Hexagonal Ti9V4Si from first principles

The starting structure is that of Hf9W4P (P63/mmc), with W replaced by V, P replaced by Si, and Hf replaced by Ti.

VASP relaxed the atoms and the lattice in PBE, with PBE PAW potentials (Si, Ti_pv, V_pv), a 520 eV cutoff, Gaussian smearing of 0.1 eV and 4×4×3 k-points along the computed cell's own vectors. The spins are collinear and spin–orbit coupling is left out, so no moment has an orbital part. An atom's moment is the part within a sphere round it, so the atoms' moments needn't add up to the cell's.

Computing times, on virtual CPUs of a shared Intel Xeon server
Method | k-points | Work | Runs | Total CPU time
PBE (VASP) | 4×4×3 | 1 cell of 28 atoms, relaxed | 6 | 6.9 h
A total includes any relaxation, mostly from another method's geometry, and further runs for band edges, spin states, other properties or references, whose cells and meshes can differ.

The PBE formation energy is against the pure elements, each relaxed by the same method, and has no fitted corrections. In a test on known compounds, such values lay typically 0.05 eV per atom from measured enthalpies, and over 0.18 in one case of ten. It doesn't show whether the crystal is stable against other compounds.

Property | Method and value
Net spin moment of the 28-atom cell | PBE gives 0.00 μB
Formation energy | PBE gives −0.092 eV/atom
Volume | PBE gives 16.27 Å³ per atom

In PBE the state given has no atom with a moment of 0.1 μB or more, and no gap or one of under 0.1 eV. Its spins started with sizes of 2.5 μB on V. The crystal was first relaxed from a start with parallel spins, and two other patterns of signs were then tried at that geometry. Both ended with much the same moments as the first. An order that wasn't tried may lie lower. The relaxation kept the symmetry of the atoms and their starting spins. Any distortions of under 0.02 Å were then averaged out.

The crystal is hexagonal (P63/mmc). Its 28-atom cell in fractional coordinates:
a, b, c = 7.957, 7.957, 8.307 Å; α, β, γ = 90°, 90°, 120°
Si 0.3333 0.6667 0.25
Si 0.6667 0.3333 0.75
Ti 0.1991 0.8009 0.4583
Ti 0.1991 0.3982 0.4583
Ti 0.6018 0.8009 0.4583
Ti 0.8009 0.1991 0.5417
Ti 0.8009 0.6018 0.5417
Ti 0.3982 0.1991 0.5417
Ti 0.8009 0.1991 0.9583
Ti 0.8009 0.6018 0.9583
Ti 0.3982 0.1991 0.9583
Ti 0.1991 0.8009 0.0417
Ti 0.1991 0.3982 0.0417
Ti 0.6018 0.8009 0.0417
Ti 0.537 0.463 0.25
Ti 0.537 0.0741 0.25
Ti 0.9259 0.463 0.25
Ti 0.463 0.537 0.75
Ti 0.463 0.9259 0.75
Ti 0.0741 0.537 0.75
V 0.8876 0.1124 0.25
V 0.8876 0.7753 0.25
V 0.2247 0.1124 0.25
V 0.1124 0.8876 0.75
V 0.1124 0.2247 0.75
V 0.7753 0.8876 0.75
V 0 0 0.5
V 0 0 0

Spin moments in μB, in the same order of atoms:
PBE: 0.00 0.00 0.00 0.00 0.00 0.00 0.00 0.00 0.00 0.00 0.00 0.00 0.00 0.00 0.00 0.00 0.00 0.00 0.00 0.00 0.00 0.00 0.00 0.00 0.00 0.00 0.00 0.00